Relaxed structures: TiGe2O6

Biaxial strain was applied to TiGe2O6 in the (010) plane. Positive strain is tensile. Indices refer to the conventional cell of the ordered crystal (C2). The atoms and the rest of the lattice relaxed, so that the only stress is the imposed one.

TiGe2O6 (C2), -1% biaxial strain in the (010) plane, relaxed in PBE (VASP):
{"group": "C2", "cell": {"a": 9.567, "b": 5.126, "c": 5.817, "beta": 91.53}, "sites": [["Ge", "4c", 0.2364, 0.773, 0.8374], ["O", "4c", 0.0782, 0.6549, 0.7199], ["O", "4c", 0.1322, 0.2423, 0.3674], ["O", "4c", 0.2148, 0.1077, 0.9051], ["Ti", "2b", 0, 0.4443, 0.5]]}

TiGe2O6 (C2), -2% biaxial strain in the (010) plane, relaxed in PBE (VASP):
{"group": "C2", "cell": {"a": 9.47, "b": 5.15, "c": 5.758, "beta": 91.53}, "sites": [["Ge", "4c", 0.2342, 0.7744, 0.8382], ["O", "4c", 0.0734, 0.654, 0.7262], ["O", "4c", 0.1359, 0.2422, 0.3731], ["O", "4c", 0.2124, 0.1079, 0.9047], ["Ti", "2b", 0, 0.4432, 0.5]]}

TiGe2O6 (C2), -3% biaxial strain in the (010) plane, relaxed in PBE (VASP):
{"group": "C2", "cell": {"a": 9.374, "b": 5.174, "c": 5.699, "beta": 91.53}, "sites": [["Ge", "4c", 0.2319, 0.7757, 0.8391], ["O", "4c", 0.0686, 0.6531, 0.7322], ["O", "4c", 0.1397, 0.2426, 0.3788], ["O", "4c", 0.2097, 0.1076, 0.9049], ["Ti", "2b", 0, 0.4421, 0.5]]}

TiGe2O6 (C2), -3% biaxial strain in the (010) plane, relaxed in r2SCAN (VASP):
{"group": "C2", "cell": {"a": 9.174, "b": 5.06, "c": 5.606, "beta": 91.15}, "sites": [["Ge", "4c", 0.2264, 0.7794, 0.8377], ["O", "4c", 0.058, 0.6517, 0.7418], ["O", "4c", 0.147, 0.2319, 0.39], ["O", "4c", 0.208, 0.1197, 0.9006], ["Ti", "2b", 0, 0.4346, 0.5]]}

TiGe2O6 (C2), -3% biaxial strain in the (010) plane, other dimensions held, relaxed in PBE (VASP):
{"group": "C2", "cell": {"a": 9.374, "b": 5.107, "c": 5.699, "beta": 91.53}, "sites": [["Ge", "4c", 0.2316, 0.7765, 0.8379], ["O", "4c", 0.0679, 0.6534, 0.7322], ["O", "4c", 0.1398, 0.237, 0.3788], ["O", "4c", 0.2111, 0.1136, 0.9016], ["Ti", "2b", 0, 0.4391, 0.5]]}
